Relaxed structures: VPd3Te8

In VPd3Te8, one Te atom in 24 (site 1 of 3) was replaced by P or Br. All runs used one cell of 36 atoms, in which the atoms and the lattice relaxed.

VPd3Te8 (C2/m), spin-polarized, not the ground state, relaxed in r2SCAN:
{"group": "C2/m", "cell": {"a": 11.004, "b": 8.093, "c": 8.862, "beta": 128.2}, "sites": [["Pd", "2a", 0, 0, 0], ["Pd", "4f", 0.25, 0.25, 0.5], ["Te", "4i", 0.0435, 0.5, 0.337], ["Te", "4i", 0.0442, 0, 0.3353], ["Te", "8j", 0.2128, 0.2495, 0.1634], ["V", "2b", 0, 0.5, 0]]}

VPd3Te8 (C2/m), spin-polarized, not the ground state, relaxed in PBEsol:
{"group": "C2/m", "cell": {"a": 10.604, "b": 7.988, "c": 8.684, "beta": 127.61}, "sites": [["Pd", "2a", 0, 0, 0], ["Pd", "4f", 0.25, 0.25, 0.5], ["Te", "4i", 0.2027, 0.5, 0.6659], ["Te", "4i", 0.2045, 0, 0.6671], ["Te", "8j", 0.0539, 0.2527, 0.8374], ["V", "2b", 0, 0.5, 0]]}

P substituting for Te (site 1 of 3) in VPd3Te8 (C2/m), 1 in 24, spin-polarized, not the ground state, relaxed in r2SCAN:
36
Lattice="-5.5188 0 6.9775 5.4709 0 6.9308 5.4949 12.0515 -0.0233" pbc="T T T"
Pd 0.008 0 0.009
Te 4.035 10.083 1.176
Te 1.419 0 2.314
Te 1.333 4.014 2.314
Pd 5.447 6.047 3.442
Pd 0.006 1.924 3.529
Pd 5.5 10.128 3.505
Te -1.396 3.961 4.619
Te 4.064 4.023 4.574
Te 4.099 8.09 4.595
P -0.815 0 4.711
Te 1.382 6.036 5.814
Te 6.877 6.015 5.79
Te 1.461 10.075 5.774
Te 6.885 10.057 5.828
Te 1.39 1.995 5.851
V 5.459 3.928 6.89
Pd 5.44 8.023 6.93
V -0.036 8.123 6.914
V -0.112 0 6.982
Pd -0.055 4.028 6.953
Te 4.005 5.989 8.044
Te -1.525 2.031 8.084
Te 4.011 1.968 8.13
Te -1.49 6.062 8.067
Te 3.97 10.021 8.06
Te 1.393 0 9.295
Te 1.31 4.03 9.277
Te 1.309 8.038 9.268
Te 6.805 8.022 9.253
Pd -0.051 2.011 10.41
Pd 5.423 6.005 10.396
Pd 5.444 10.041 10.386
Te 4.04 8.029 11.528
Te -1.396 0 11.582
Te 1.437 1.977 12.728

P substituting for Te (site 1 of 3) in VPd3Te8 (C2/m), 1 in 24, spin-polarized, not the ground state, relaxed in PBEsol:
36
Lattice="-5.3044 0 6.8864 5.2808 0 6.8581 5.2926 11.8938 -0.0141" pbc="T T T"
Pd 0.002 0 0.019
Te 3.815 9.937 1.16
Te 1.323 3.962 2.246
Te 1.425 0 2.301
Pd 5.262 5.964 3.413
Pd -0.005 1.911 3.479
Pd 5.287 9.983 3.465
P -0.882 0 4.625
Te -1.395 3.926 4.577
Te 3.86 3.994 4.559
Te 3.898 7.968 4.563
Te 1.5 9.957 5.713
Te 1.391 1.942 5.787
Te 6.673 5.878 5.75
Te 1.38 6.016 5.764
Te 6.684 9.952 5.772
V -0.137 0 6.826
V 5.27 3.81 6.795
V -0.022 8.084 6.809
Pd -0.021 3.988 6.877
Pd 5.271 7.906 6.863
Te 3.86 5.858 7.941
Te -1.454 1.988 8.013
Te 3.803 1.957 8.032
Te -1.433 6.035 7.956
Te 3.839 9.906 7.999
Te 1.311 7.932 9.118
Te 1.342 0 9.161
Te 1.359 3.979 9.172
Te 6.652 7.915 9.158
Pd -0.03 2.001 10.322
Pd 5.25 5.929 10.285
Pd 5.262 9.893 10.308
Te 3.848 7.9 11.432
Te -1.404 0 11.455
Te 1.488 1.937 12.586

Br substituting for Te (site 1 of 3) in VPd3Te8 (C2/m), 1 in 24, spin-polarized, not the ground state, relaxed in r2SCAN:
36
Lattice="-5.5517 0 6.9958 5.4902 0 6.9387 5.5209 12.0857 -0.0286" pbc="T T T"
Te 4.111 10.08 1.161
Te 1.441 0 2.305
Te 1.349 4.013 2.35
Pd 0.039 2.013 3.488
Pd 5.499 6.049 3.453
Pd 5.56 10.073 3.46
Te -1.367 4.005 4.623
Te 4.12 4.03 4.594
Te 4.154 8.081 4.595
Br -1.396 0 4.687
Te 1.468 2.04 5.829
Te 1.424 6.04 5.835
Te 6.945 6.045 5.807
Te 1.37 10.04 5.832
Te 6.989 10.046 5.8
V -0.033 0 6.892
V 5.468 4.064 6.948
Pd 5.489 8.062 6.936
Pd -5.541 0 7.005
Pd -0.032 4.024 6.964
V -0.053 8.021 6.976
Te -1.493 2.006 8.088
Te 4.081 2.006 8.129
Te -1.537 6.006 8.107
Te 3.984 6.08 8.079
Te 4.028 10.08 8.059
Te 1.307 0 9.268
Te 1.308 4.038 9.306
Te 6.829 8.048 9.277
Te 1.318 8.073 9.317
Pd -0.064 2.019 10.435
Pd 5.468 6.037 10.42
Pd 5.457 10.067 10.406
Te -1.409 0 11.601
Te 4.09 8.055 11.561
Te 1.339 2.045 12.799

Br substituting for Te (site 1 of 3) in VPd3Te8 (C2/m), 1 in 24, spin-polarized, not the ground state, relaxed in PBEsol:
36
Lattice="-5.3178 0 6.8939 5.2977 0 6.8684 5.3078 11.9437 -0.0128" pbc="T T T"
Te 3.923 9.917 1.144
Te 1.439 0 2.29
Te 1.339 3.957 2.294
Pd 5.299 5.978 3.427
Pd 5.336 9.965 3.445
Pd 0.028 1.979 3.458
Br -1.392 0 4.646
Te -1.382 3.962 4.578
Te 3.935 3.971 4.572
Te 3.926 7.982 4.565
Te 6.754 5.964 5.741
Te 1.473 1.988 5.77
Te 1.446 5.98 5.754
Te 1.371 9.883 5.78
Te 6.78 9.956 5.757
V -0.029 0 6.782
Pd -5.306 0 6.906
Pd -0.004 3.978 6.881
V 5.276 4.065 6.87
V -0.031 7.879 6.883
Pd 5.303 7.966 6.869
Te -1.454 1.959 7.982
Te 3.913 2.027 8.025
Te -1.5 5.945 8.018
Te 3.808 5.999 8.006
Te 3.853 9.985 7.969
Te 1.323 0 9.095
Te 1.368 3.984 9.189
Te 1.329 7.987 9.175
Te 6.676 7.96 9.176
Pd -0.021 1.989 10.304
Pd 5.289 5.966 10.308
Pd 5.287 9.955 10.291
Te -1.386 0 11.465
Te 3.925 7.973 11.453
Te 1.36 2.061 12.661
